ZrVW4 (F-43m)

ZrVW4 was derived from ZrNbW4 (F-43m) by replacing Nb by V.

How was it computed?
Our DFT code relaxed the cell in r2SCAN, with our DFT code's soft PAW datasets, plane waves to 500 eV, Gaussian smearing of 0.1 eV. A copy was also relaxed with PBEsol (our DFT code).

Computing times, on virtual CPUs of a shared AMD EPYC server
Method | k-points | One run
r2SCAN (our DFT code) | 9×9×9 | 41 s on 1 CPU
PBEsol (our DFT code) | 9×9×9 | 22 s on 1 CPU
OFR2 (VASP) | 9×9×9 | not given
LAK (VASP) | 9×9×9 | not given
HISS (our DFT code) | 7×7×7 | 75 s on 4 CPUs
HSE06 (our DFT code) | 7×7×7 | 71 s on 4 CPUs
PBEsol+DMFT (w2dynamics) | 14×14×14 | not given
One run is the wall time to compute the 6-atom cell from scratch, at fixed geometry with those k-points, plus any analysis of its bands, orbitals and charges, which differs between methods. DMFT's k-points and times are for primitive cells, which can have fewer atoms, and one run covers its bands and all the iterations of its loop.

The plasma energy is the unscreened one, from the bands' slopes on the Fermi surface, which was sampled on a fine grid of its own, and not on the k-mesh. It is not the plasmon's energy, which is shifted by transitions between bands. Among metals that have been measured, Drude fits to optical data mostly come within 10% of such values for simple and noble metals. They are up to about 40% lower for transition metals and their compounds, and lower still for strongly correlated ones. Spin-orbit coupling can matter with W: in tests on metals with 5d elements, it lowered the plasma energy by 5% typically and 17% at most. The resistivity is only the part that phonons cause in a perfect, ordered crystal, by the Boltzmann equation with harmonic phonons and no thermal expansion. In tests, half of 74 compounds measured 1.1 to 2 times r2SCAN's value, or 1.2 to 2.1 times PBEsol's, in part from their defects. A quarter measured more, carbides often several times as much, and a few about a third less than was computed. Spin-orbit coupling is left out, and can matter with W: in tests with Ta, W, Re, Ir and Pt, leaving it out put the resistivity 4 to 36% low.

Where are the atoms?
Cubic, F-43m (No. 216), with a = 7.486 Å
Zr 4a (0, 0, 0)
V 4c (1/4, 1/4, 1/4)
W 16e (0.125, 0.125, 0.625)

What is known of its stability?
At 0 K, r2SCAN finds no imaginary vibration in a supercell of 48 atoms. In r2SCAN it is unstable against its elements.

What does the calculation predict?
Property | Method and value
Formation energy (eV/atom) | r2SCAN gives 0.158, PBEsol gives 0.159
Volume per atom (Å³) | r2SCAN gives 17.48, PBEsol gives 17.19
Resistivity from phonons at 300 K (mean over directions), in μΩ cm | r2SCAN gives 19.5, PBEsol gives 21.9
Drude plasma energy (mean over directions), in eV | r2SCAN gives 4.68, PBEsol gives 4.47

It has no band gap in r2SCAN, and the states at the Fermi level are mainly W d and V d. It has none in HISS or HSE06 either. Dynamical mean-field theory (PBEsol+DMFT in w2dynamics; U = 4.9 eV and J = 0.64 eV on V d) describes the paramagnet at 600 K. Such results depend on U and J. The paramagnet is a Fermi liquid. It has a mass enhancement of 1.1 and no large unscreened d moment.